Relaxed structures: Al6PAsSb4

In Al6PAsSb4, one Al atom in 24 (site 6 of 6) was replaced by B, Sn or Pb. All runs used one cell of 48 atoms, in which the atoms and the lattice relaxed.

Pb substituting for Al (site 6 of 6) in Al6PAsSb4 (P1), 1 in 24, relaxed in HSE06:
48
Lattice="9.212 6.3777 -0.0132 7.2636 -2.1299 8.2504 1.9537 -8.5072 -8.2619" pbc="T T T"
As 6.277 -6.103 -7.301
Al 7.775 -4.156 -7.049
Sb 12.224 -2.131 -5.969
Al 4.494 -6.323 -5.607
Sb 8.737 -0.016 -4.563
Sb 8.71 -4.233 -4.536
Al 10.274 -2.131 -4.18
Sb 5.351 -6.377 -3.052
Sb 14.557 -4.27 -3.065
Sb 5.358 -2.122 -3.053
Al 6.862 -4.251 -2.583
Al 6.896 -0.004 -2.636
Al 6.83 -8.517 -2.524
Sb 11.042 -6.344 -1.661
Sb 11.093 -2.142 -1.677
Sb 11.061 2.11 -1.697
Al 12.608 -4.257 -1.251
Al 3.376 -2.174 -1.269
Al 12.595 -0.004 -1.259
P 7.879 -0.008 -0.471
P 7.696 -8.513 -0.292
P 7.695 -4.259 -0.322
P 7.698 4.262 -0.32
Al 8.995 -2.151 -0.062
Al 8.982 2.141 -0.064
Al 8.941 -6.38 -0.037
Al 18.172 -4.257 -0.045
As 13.676 -4.212 0.972
As 4.329 -2.411 0.972
As 13.675 -0.045 0.969
Al 5.831 -4.348 1.224
Al 15.032 -2.133 1.205
Pb 5.758 -0.005 1.244
Sb 10.205 -6.344 2.31
Sb 10.25 -2.128 2.298
Sb 10.199 2.084 2.306
Al 11.812 -4.251 2.627
Al 11.813 -0.007 2.631
Al 11.752 4.191 2.642
Sb 6.758 -4.247 3.746
Sb 6.853 -0.024 3.971
Al 8.266 -6.379 4.084
Al 8.353 -2.177 4.134
Al 8.285 2.165 4.107
Sb 12.618 -0.008 5.204
Al 14.121 2.126 5.674
Sb 9.148 -2.144 6.648
Al 10.611 0.045 6.97
